Orthorhombic NbWV2O8 from first principles

The starting structure is that of VO2 (P4_2/mnm), with 1/4 of the V replaced by W and 1/4 of the V replaced by Nb in one ordered arrangement.

VASP relaxed the cell in PBEsol, with PBE PAW potentials (O, V_sv, Nb_sv, W_sv), a 520 eV cutoff, Gaussian smearing of 0.1 eV. That geometry also served for r2SCAN (VASP).

Computing times, on virtual CPUs of a shared server
Method | k-points | One run
PBEsol (VASP) | 7×7×7 | 3.1 min on 8 CPUs
r2SCAN (VASP) | 7×7×7 | 3.7 min on 12 CPUs
One run is the wall time to compute the 12-atom cell from scratch, at fixed geometry with those k-points, plus any analysis of its bands, orbitals and charges, which differs between methods.

The density of states is a broadened average over interpolated bands, and can be 20% or more from the value at the Fermi level itself. PBEsol often misses the gap of magnetic compounds like this one. Bulk NbWV2O8 was computed with parallel spins. At its relaxed geometry under PBEsol, one antiparallel start ends about 55 meV per magnetic atom higher, and no other order was tried.

data_NbWV2O8
_symmetry_space_group_name_H-M 'Imm2'
_symmetry_Int_Tables_number 44
_cell_length_a 6.626
_cell_length_b 6.662
_cell_length_c 5.805
_cell_angle_alpha 90
_cell_angle_beta 90
_cell_angle_gamma 90
loop_
_atom_site_label
_atom_site_fract_x
_atom_site_fract_y
_atom_site_fract_z
O1 0 0.2921 0.0048
O2 0.2052 0 0.7526
O3 0 0.3031 0.497
O4 0.2071 0 0.2522
V1 0 0 0.0031
V2 0.5 0 0.2593
Nb1 0 0 0.4871
W1 0 0.5 0.2374

Property | PBEsol | r2SCAN
Formation energy (eV/atom) | −2.423 | n/a
Spin moment per atom (μB) | 0.35 | 0.42
Volume per atom (Å³) | 10.68 | n/a
Density of states within 0.4 eV of E_F (states/eV per atom) | 0.50 | 0.28

It has no band gap in PBEsol.